Relaxed structures: C2H6Zn

Hydrostatic pressure was applied to C2H6Zn. The atoms and the lattice relaxed at each pressure.

C2H6Zn (P21/c), relaxed in r2SCAN+rVV10 (VASP):
{"group": "P2_1/c", "cell": {"a": 3.792, "b": 6.632, "c": 7.361, "beta": 118.62}, "sites": [["C", "4e", 0.2951, 0.6987, 0.711], ["H", "4e", 0.1455, 0.6541, 0.1697], ["H", "4e", 0.3294, 0.6518, 0.8614], ["H", "4e", 0.4039, 0.2159, 0.773], ["Zn", "2a", 0, 0, 0]]}

C2H6Zn (P21/c), at 2 GPa, relaxed in r2SCAN+rVV10 (VASP):
{"group": "P2_1/c", "cell": {"a": 3.637, "b": 6.504, "c": 6.962, "beta": 118.4}, "sites": [["C", "4e", 0.3127, 0.6909, 0.7337], ["H", "4e", 0.1645, 0.6573, 0.1945], ["H", "4e", 0.3424, 0.6383, 0.8896], ["H", "4e", 0.3727, 0.2056, 0.7482], ["Zn", "2a", 0, 0, 0]]}

C2H6Zn (P21/c), at 4 GPa, relaxed in r2SCAN+rVV10 (VASP):
{"group": "P2_1/c", "cell": {"a": 3.539, "b": 6.386, "c": 6.776, "beta": 118.23}, "sites": [["C", "4e", 0.3187, 0.6901, 0.7436], ["H", "4e", 0.1693, 0.6549, 0.2035], ["H", "4e", 0.3445, 0.6355, 0.9021], ["H", "4e", 0.3576, 0.2033, 0.7366], ["Zn", "2a", 0, 0, 0]]}

C2H6Zn (P21/c), at 6 GPa, relaxed in HSE06+D3 (VASP):
{"group": "P2_1/c", "cell": {"a": 3.502, "b": 6.355, "c": 6.658, "beta": 118.18}, "sites": [["C", "4e", 0.3222, 0.686, 0.7525], ["H", "4e", 0.1771, 0.6577, 0.2105], ["H", "4e", 0.3388, 0.6312, 0.911], ["H", "4e", 0.3489, 0.1953, 0.724], ["Zn", "2a", 0, 0, 0]]}

C2H6Zn (P21/c), at 6 GPa, relaxed in rVV10 (our DFT code):
{"group": "P2_1/c", "cell": {"a": 3.513, "b": 6.462, "c": 6.645, "beta": 117.81}, "sites": [["C", "4e", 0.3223, 0.6802, 0.7569], ["H", "4e", 0.1804, 0.6645, 0.216], ["H", "4e", 0.3285, 0.6248, 0.9138], ["H", "4e", 0.3462, 0.1884, 0.716], ["Zn", "2a", 0, 0, 0]]}

C2H6Zn (P21/c), at 6 GPa, relaxed in r2SCAN+D3(BJ) (our DFT code):
{"group": "P2_1/c", "cell": {"a": 3.478, "b": 6.299, "c": 6.648, "beta": 118.14}, "sites": [["C", "4e", 0.3214, 0.6895, 0.7491], ["H", "4e", 0.172, 0.6536, 0.2082], ["H", "4e", 0.3448, 0.6343, 0.9092], ["H", "4e", 0.3499, 0.2015, 0.7301], ["Zn", "2a", 0, 0, 0]]}

C2H6Zn (P21/c), at 6 GPa, relaxed in r2SCAN+rVV10 (VASP):
{"group": "P2_1/c", "cell": {"a": 3.475, "b": 6.286, "c": 6.649, "beta": 118.09}, "sites": [["C", "4e", 0.3219, 0.6903, 0.75], ["H", "4e", 0.1718, 0.6519, 0.2089], ["H", "4e", 0.3451, 0.6347, 0.9105], ["H", "4e", 0.3483, 0.2022, 0.7294], ["Zn", "2a", 0, 0, 0]]}

C2H6Zn (P21/c), at 8 GPa, relaxed in r2SCAN+rVV10 (VASP):
{"group": "P2_1/c", "cell": {"a": 3.42, "b": 6.226, "c": 6.537, "beta": 118.05}, "sites": [["C", "4e", 0.3256, 0.69, 0.7556], ["H", "4e", 0.1747, 0.6505, 0.213], ["H", "4e", 0.3393, 0.2005, 0.723], ["H", "4e", 0.3471, 0.6343, 0.9183], ["Zn", "2a", 0, 0, 0]]}
